Computed properties of Rb2Sc2Bi2S (I4/mmm)

This crystal was derived from Rb2Sc2Bi2Se (I4/mmm) by replacing Se by S.

Method
VASP relaxed the cell in r2SCAN, with PBE PAW potentials (S, Sc_sv, Rb_sv, Bi_d), a 450 eV cutoff, Gaussian smearing of 0.1 eV. That geometry also served for the hybrid HSE06 (VASP). A copy was also relaxed with PBEsol (GPAW) and the machine-learned potential PET-OMat-S.

Computing times, on virtual CPUs of a shared Intel Xeon server
Method | k-points | One run
r2SCAN (VASP) | 7×7×7 | not given
r2SCAN (GPAW) | 7×7×7 | 11 min on 8 CPUs
PBEsol (GPAW) | 7×7×7 | 3 min on 8 CPUs
HSE06 (VASP) | 6×6×6 | not given
PET-OMat-S | n/a | under 1 s on 1 CPU
One run is the wall time to compute the 7-atom cell from scratch, at fixed geometry with those k-points, plus any analysis of its bands, orbitals and charges, which differs between methods. HSE06 (VASP) takes its exact exchange from every second k-point along each axis.

The formation energy's elemental references include the S8 molecule. HSE06 tends to make a metal's bands too wide and its moments too large, so a GGA is often nearer to measurement. The density of states is a broadened average over interpolated bands, and can be 20% or more from the value at the Fermi level itself.

Properties
Property | Method and value
Formation energy (eV/atom) | r2SCAN gives −1.151, PBEsol gives −1.006, PET-OMat-S gives −0.939
Volume per atom (Å³) | r2SCAN gives 33.40, PBEsol gives 32.09, PET-OMat-S gives 34.07
Bulk modulus (GPa) | PET-OMat-S gives 23
Density of states at E_F (states/eV per atom) | r2SCAN gives 0.20, HSE06 gives 0.12, PBEsol gives 0.25

It has no band gap in r2SCAN, and the states at the Fermi level are mainly Bi p and Sc d. It has none in HSE06 either.

Stability
At 0 K, PET-OMat-S finds no imaginary vibration in a supercell of 28 atoms.

Structure
The crystal is tetragonal, I4/mmm (No. 139), with a = 4.989 Å, c = 18.786 Å. Its sites are Sc 4c (0, 1/2, 0); S 2a (0, 0, 0); Rb 4e (0, 0, 0.1791); Bi 4e (0, 0, 0.3945).